As4OSe4Te (Cm)

As4OSe4Te was derived from Sb4OSe4Te (Cm; itself made from Sb2Se2Te by substitution) by replacing Sb by As.

We optimised the atoms and lattice with plane-wave PBE+D3(BJ) in VASP, keeping the symmetry. For comparison we relaxed it with the machine-learned potential MACE-MPA-0+D3(BJ).

Computing times, on virtual CPUs of a shared server
Method | k-points | One run
PBE+D3(BJ) (VASP) | 7×4×7 | 2.7 min on 4 CPUs
r2SCAN+rVV10 (VASP) | 7×4×7 | 11 min on 4 CPUs
HSE06 (VASP) | 4×2×4 | 14 min on 8 CPUs
MACE-MPA-0+D3(BJ) | n/a | under 1 s on 1 CPU
One run is the wall time to compute the 10-atom cell from scratch, at fixed geometry with those k-points, plus any analysis of its bands, orbitals and charges, which differs between methods.

A machine-learned potential finds that this structure, once disturbed, distorts and gains at least 31 meV per atom. A review of the runs doubts the band gap from HSE06 (VASP), as the step to a band edge, which was taken from another method's bands, may not hold here.

The crystal is monoclinic (Cm). Its primitive cell in JSON:
{"lattice_angstrom": [[-3.7506, 0.0, 0.0], [0.0, -6.4104, -0.0175], [1.8753, 1.3116, 9.4704]], "species": ["O", "Se", "Se", "Se", "Se", "As", "As", "As", "As", "Te"], "fractional": [[0.1479, 0.4078, 0.2958], [0.0178, 0.0136, 0.0355], [0.3382, 0.1123, 0.6765], [0.5075, 0.5114, 0.015], [0.8341, 0.5938, 0.6681], [0.9279, 0.3029, 0.8558], [0.5961, 0.2208, 0.1922], [0.402, 0.8009, 0.8039], [0.118, 0.6635, 0.236], [0.6978, 0.9021, 0.3956]]}

Te has 3 As at 2.74 to 3.01 Å.

Formation energy (eV/atom): PBE+D3(BJ) gives −0.180, MACE-MPA-0+D3(BJ) gives −0.208
Volume per atom (Å³): PBE+D3(BJ) gives 22.76, MACE-MPA-0+D3(BJ) gives 23.37

It has no band gap in PBE+D3(BJ).

At 0 K, MACE-MPA-0+D3(BJ) finds it unstable, with imaginary vibration at the zone centre (down to 135i cm⁻¹).